Relaxed structures: PtN2

In PtN2, one Pt atom in 16 was replaced by Cd, Sb or Pb. All runs used one cell of 48 atoms, in which the atoms and the lattice relaxed.

PtN2 (Pa-3), relaxed in r2SCAN+rVV10+SOC:
{"group": "Pa-3", "cell": {"a": 4.808}, "sites": [["N", "8c", 0.0854, 0.0854, 0.0854], ["Pt", "4b", 0, 0, 0.5]]}

Cd substituting for Pt in PtN2 (Pa-3), 1 in 16, relaxed in r2SCAN:
{"group": "R-3", "cell": {"a": 13.706, "c": 8.395}, "sites": [["Cd", "3a", 0, 0, 0], ["N", "6c", 0, 0, 0.4157], ["N", "18f", 0.0001, 0.5, 0.4156], ["N", "18f", 0.0275, 0.6385, 0.1391], ["N", "18f", 0.0279, 0.2217, 0.4713], ["N", "18f", 0.0287, 0.146, 0.1458], ["N", "18f", 0.0564, 0.8613, 0.195], ["Pt", "9e", 0, 0.5, 0], ["Pt", "18f", 0, 0.7493, 0.9995], ["Pt", "18f", 0.0831, 0.9163, 0.6658]]}

Cd substituting for Pt in PtN2 (Pa-3), 1 in 16, relaxed in PBEsol:
{"group": "R-3", "cell": {"a": 13.638, "c": 8.354}, "sites": [["Cd", "3a", 0, 0, 0], ["N", "6c", 0, 0, 0.4154], ["N", "18f", 0.0001, 0.5, 0.4153], ["N", "18f", 0.0273, 0.6384, 0.139], ["N", "18f", 0.0281, 0.2216, 0.4712], ["N", "18f", 0.0284, 0.1458, 0.1457], ["N", "18f", 0.0561, 0.8609, 0.1952], ["Pt", "9e", 0, 0.5, 0], ["Pt", "18f", 0.0001, 0.7493, 0.9996], ["Pt", "18f", 0.0832, 0.9164, 0.6659]]}

Cd substituting for Pt in PtN2 (Pa-3), 1 in 16, relaxed in r2SCAN+rVV10+SOC:
{"group": "R-3", "cell": {"a": 13.664, "c": 8.371}, "sites": [["Cd", "3a", 0, 0, 0], ["N", "6c", 0, 0, 0.4151], ["N", "18f", 0.0001, 0.5, 0.415], ["N", "18f", 0.0271, 0.6383, 0.139], ["N", "18f", 0.0282, 0.2215, 0.4711], ["N", "18f", 0.0282, 0.1456, 0.1456], ["N", "18f", 0.0561, 0.8608, 0.1952], ["Pt", "9e", 0, 0.5, 0], ["Pt", "18f", 0, 0.7493, 0.9996], ["Pt", "18f", 0.0831, 0.9164, 0.6659]]}

Sb substituting for Pt in PtN2 (Pa-3), 1 in 16, relaxed in r2SCAN:
{"group": "R-3", "cell": {"a": 13.709, "c": 8.395}, "sites": [["N", "6c", 0, 0, 0.4159], ["N", "18f", 0.0001, 0.5001, 0.5841], ["N", "18f", 0.0272, 0.6386, 0.1387], ["N", "18f", 0.0277, 0.1418, 0.1418], ["N", "18f", 0.0281, 0.2219, 0.4719], ["N", "18f", 0.0551, 0.8587, 0.1965], ["Pt", "9e", 0, 0.5, 0], ["Pt", "18f", 0.0001, 0.2512, 0.9997], ["Pt", "18f", 0.0836, 0.1673, 0.6651], ["Sb", "3a", 0, 0, 0]]}

Sb substituting for Pt in PtN2 (Pa-3), 1 in 16, relaxed in PBEsol:
{"group": "R-3", "cell": {"a": 13.654, "c": 8.356}, "sites": [["N", "6c", 0, 0, 0.4156], ["N", "18f", 0.0001, 0.5001, 0.5843], ["N", "18f", 0.0272, 0.6385, 0.1387], ["N", "18f", 0.0278, 0.1429, 0.1428], ["N", "18f", 0.0281, 0.2217, 0.4718], ["N", "18f", 0.0552, 0.8586, 0.1967], ["Pt", "9e", 0, 0.5, 0], ["Pt", "18f", 0.0001, 0.2512, 0.9998], ["Pt", "18f", 0.0836, 0.9163, 0.665], ["Sb", "3a", 0, 0, 0]]}

Sb substituting for Pt in PtN2 (Pa-3), 1 in 16, relaxed in r2SCAN+rVV10+SOC:
{"group": "R-3", "cell": {"a": 13.672, "c": 8.374}, "sites": [["N", "6c", 0, 0, 0.4153], ["N", "18f", 0.0001, 0.5001, 0.5847], ["N", "18f", 0.0269, 0.6384, 0.1386], ["N", "18f", 0.0273, 0.1417, 0.1417], ["N", "18f", 0.0282, 0.2217, 0.4717], ["N", "18f", 0.0549, 0.8584, 0.1966], ["Pt", "9e", 0, 0.5, 0], ["Pt", "18f", 0.0001, 0.2512, 0.9997], ["Pt", "18f", 0.0836, 0.1673, 0.6651], ["Sb", "3a", 0, 0, 0]]}

Pb substituting for Pt in PtN2 (Pa-3), 1 in 16, relaxed in r2SCAN:
{"group": "R-3", "cell": {"a": 13.72, "c": 8.419}, "sites": [["N", "6c", 0, 0, 0.4159], ["N", "18f", 0, 0.5001, 0.5844], ["N", "18f", 0.0273, 0.6386, 0.1391], ["N", "18f", 0.0279, 0.2218, 0.4717], ["N", "18f", 0.0283, 0.1464, 0.1467], ["N", "18f", 0.0565, 0.8591, 0.1972], ["Pb", "3a", 0, 0, 0], ["Pt", "9e", 0, 0.5, 0], ["Pt", "18f", 0.0001, 0.2513, 0.0006], ["Pt", "18f", 0.0834, 0.9159, 0.6649]]}

Pb substituting for Pt in PtN2 (Pa-3), 1 in 16, relaxed in PBEsol:
{"group": "R-3", "cell": {"a": 13.657, "c": 8.383}, "sites": [["N", "6c", 0, 0, 0.4157], ["N", "18f", 0, 0.4999, 0.4154], ["N", "18f", 0.0272, 0.6385, 0.1391], ["N", "18f", 0.028, 0.2217, 0.4717], ["N", "18f", 0.0283, 0.1468, 0.147], ["N", "18f", 0.0564, 0.8589, 0.1973], ["Pb", "3a", 0, 0, 0], ["Pt", "9e", 0, 0.5, 0], ["Pt", "18f", 0.0001, 0.2513, 0.0005], ["Pt", "18f", 0.0834, 0.9159, 0.6649]]}

Pb substituting for Pt in PtN2 (Pa-3), 1 in 16, relaxed in r2SCAN+rVV10+SOC:
{"group": "R-3", "cell": {"a": 13.681, "c": 8.395}, "sites": [["N", "6c", 0, 0, 0.4154], ["N", "18f", 0, 0.5001, 0.585], ["N", "18f", 0.027, 0.6384, 0.139], ["N", "18f", 0.0279, 0.1462, 0.1464], ["N", "18f", 0.0281, 0.2216, 0.4715], ["N", "18f", 0.0562, 0.8587, 0.1973], ["Pb", "3a", 0, 0, 0], ["Pt", "9e", 0, 0.5, 0], ["Pt", "18f", 0.0001, 0.2513, 0.0005], ["Pt", "18f", 0.0834, 0.9159, 0.6649]]}
